Orthorhombic Co3Sn2Ge2 from first principles

This crystal was built from Co3Ga2Ge2 (Immm) by replacing Ga by Sn.

Our DFT code relaxed the cell in r2SCAN, with our DFT code's soft PAW datasets, plane waves to 500 eV, Gaussian smearing of 0.1 eV. That geometry also served for HLE17 (VASP). A copy was also relaxed with PBEsol (our DFT code) and the machine-learned potential PET-OMat-S.

Computing times, on virtual CPUs of a shared Intel Xeon server
Method | k-points | One run
r2SCAN (our DFT code) | 10×10×10 | 4.3 min on 6 CPUs
PBEsol (our DFT code) | 10×10×10 | 3.3 min on 2 CPUs
r2SCAN+rVV10 (our DFT code) | 10×10×10 | 92 s on 4 CPUs
HLE17 (VASP) | 10×10×10 | not given
PET-OMat-S | n/a | under 1 s on 1 CPU
PBEsol+DMFT (w2dynamics) | 10×10×10 | not given
One run is the wall time to compute the 7-atom cell from scratch, at fixed geometry with those k-points, plus any analysis of its bands, orbitals and charges, which differs between methods. DMFT's k-points and times are for primitive cells, which can have fewer atoms, and one run covers its bands and all the iterations of its loop.

A machine-learned potential finds that this structure, once disturbed, distorts and gains at least 135 meV per atom. r2SCAN tends to overstate a metal's moments. HLE17 is the meta-GGA TPSS with its exchange raised by a quarter and its correlation halved, for band gaps. The density of states is a broadened average over interpolated bands, and can be 20% or more from the value at the Fermi level itself. The spins were started parallel, and another order may lie lower.

The crystal is orthorhombic, Immm (No. 71), with a = 3.956 Å, b = 4.582 Å, c = 11.862 Å. Its sites are Co 2a (0, 0, 0), 4i (0, 0, 0.2390); Sn 4j (0, 1/2, 0.1201); Ge 4j (1/2, 0, 0.1210).

Property | r2SCAN | PBEsol | PET-OMat-S | HLE17
Formation energy (eV/atom) | 0.171 | −0.040 | 0.020 | n/a
Spin moment per atom (μB) | 0.24 | 0.08 | n/a | 0.30
Volume per atom (Å³) | 15.36 | 15.00 | 15.82 | n/a
Density of states at E_F (states/eV per atom) | 0.36 | 0.70 | n/a | 0.46
Highest phonon at Γ (cm⁻¹) | 253 | 266 | 256 | n/a

It has no band gap in r2SCAN, and the states at the Fermi level are mainly Co d. The hybrid HSE06 in our DFT code has no result, as its electronic state failed the program's own checks. The hybrid HSE03 in our DFT code has no result, as its electronic state failed the program's own checks. Dynamical mean-field theory (PBEsol+DMFT in w2dynamics; U = 7.3 eV and J = 0.88 eV on Co d) describes the paramagnet at 600 K. Such results depend on U and J. The paramagnet is a Fermi liquid. It has a mass enhancement of 1.5 and no large unscreened d moment.

At 0 K, r2SCAN finds it unstable, with imaginary vibration at the zone centre (down to 79i cm⁻¹). In r2SCAN it is unstable against its elements.